Relaxed structures: MgNi2Ga

In MgNi2Ga, one Mg atom in 8 was replaced by Mn or In. All runs used one cell of 32 atoms, in which the atoms and the lattice relaxed.

Mn substituting for Mg in MgNi2Ga (Fm-3m), 1 in 8, spin-polarized, relaxed in r2SCAN (VASP):
{"group": "Fm-3m", "cell": {"a": 11.68}, "sites": [["Ga", "8c", 0.25, 0.25, 0.25], ["Ga", "24e", 0, 0, 0.2496], ["Mg", "4a", 0, 0, 0], ["Mg", "24d", 0, 0.25, 0.25], ["Mn", "4b", 0, 0, 0.5], ["Ni", "32f", 0.1227, 0.1227, 0.3773], ["Ni", "32f", 0.1251, 0.1251, 0.1251]]}

Mn substituting for Mg in MgNi2Ga (Fm-3m), 1 in 8, spin-polarized, relaxed in PBEsol (VASP):
{"group": "Fm-3m", "cell": {"a": 11.653}, "sites": [["Ga", "8c", 0.25, 0.25, 0.25], ["Ga", "24e", 0, 0, 0.2499], ["Mg", "4a", 0, 0, 0], ["Mg", "24d", 0, 0.25, 0.25], ["Mn", "4b", 0, 0, 0.5], ["Ni", "32f", 0.1216, 0.1216, 0.3784], ["Ni", "32f", 0.1251, 0.1251, 0.1251]]}

In substituting for Mg in MgNi2Ga (Fm-3m), 1 in 8, relaxed in r2SCAN (VASP):
{"group": "Fm-3m", "cell": {"a": 11.744}, "sites": [["Ga", "8c", 0.25, 0.25, 0.25], ["Ga", "24e", 0, 0, 0.2458], ["In", "4b", 0, 0, 0.5], ["Mg", "4a", 0, 0, 0], ["Mg", "24d", 0, 0.25, 0.25], ["Ni", "32f", 0.1252, 0.1252, 0.1252], ["Ni", "32f", 0.1259, 0.1259, 0.3741]]}

In substituting for Mg in MgNi2Ga (Fm-3m), 1 in 8, relaxed in PBEsol (VASP):
{"group": "Fm-3m", "cell": {"a": 11.728}, "sites": [["Ga", "8c", 0.25, 0.25, 0.25], ["Ga", "24e", 0, 0, 0.2458], ["In", "4b", 0, 0, 0.5], ["Mg", "4a", 0, 0, 0], ["Mg", "24d", 0, 0.25, 0.25], ["Ni", "32f", 0.1253, 0.1253, 0.1253], ["Ni", "32f", 0.1256, 0.1256, 0.3744]]}
